Tetragonal TaNbRu4Co2 from first principles

This crystal was modelled from TaRu2Ni (P4/mmm) by replacing 50% of the Ta by Nb in an ordered pattern, then replacing Ni by Co.

Method
r2SCAN: meta-GGA DFT, gave the structure
PBEsol: plane-wave DFT, relaxed for itself
SevenNet-0: machine-learned potential, relaxed for itself

Computing times, on virtual CPUs of a shared AMD EPYC server
Method | k-points | One run
r2SCAN | 10×10×10 | 1.8 min on 1 CPU
PBEsol | 10×10×10 | 66 s on 1 CPU
r2SCAN (second run) | 10×10×10 | 65 s on 1 CPU
SevenNet-0 | n/a | under 1 s on 1 CPU
One run is the wall time to compute the 8-atom cell from scratch, at fixed geometry with those k-points, plus any analysis of its bands, orbitals and charges, which differs between methods.

The properties listed below are for a state with no moment on Co. The density of states is a broadened average over interpolated bands, and can be 20% or more from the value at the Fermi level itself.

Structure
The crystal is tetragonal (I4/mmm). Its primitive cell in extended XYZ format, in Å:
8
Lattice="3.7946 0 3.7834 0 3.7946 3.7834 -3.7946 0 3.7834" pbc="T T T"
Co -1.897 1.897 3.783
Co 1.897 1.897 3.783
Ru 0 1.897 1.892
Ru 0 1.897 5.675
Ru 1.897 0 1.892
Ru -1.897 0 1.892
Nb 0 0 0
Ta 0 0 3.783

Properties
Property | r2SCAN | PBEsol | SevenNet-0
Formation energy (eV/atom) | −0.123 | −0.175 | −0.134
Volume per atom (Å³) | 13.62 | 13.43 | 14.00
Bulk modulus (GPa) | n/a | 288 | 249
Density of states at E_F (states/eV per atom) | 1.04 | 1.08 | n/a
Shear modulus (GPa) | n/a | 136 | 43
Debye temperature from elasticity (K) | n/a | 465 | 266
Highest phonon at Γ (cm⁻¹) | 248 | 251 | 211

It has no band gap in r2SCAN, and the states at the Fermi level are mainly Ru d and Co d.

Stability
At 0 K, r2SCAN finds no imaginary vibration at the zone centre, though SevenNet-0 finds a vibration that is very soft or unstable.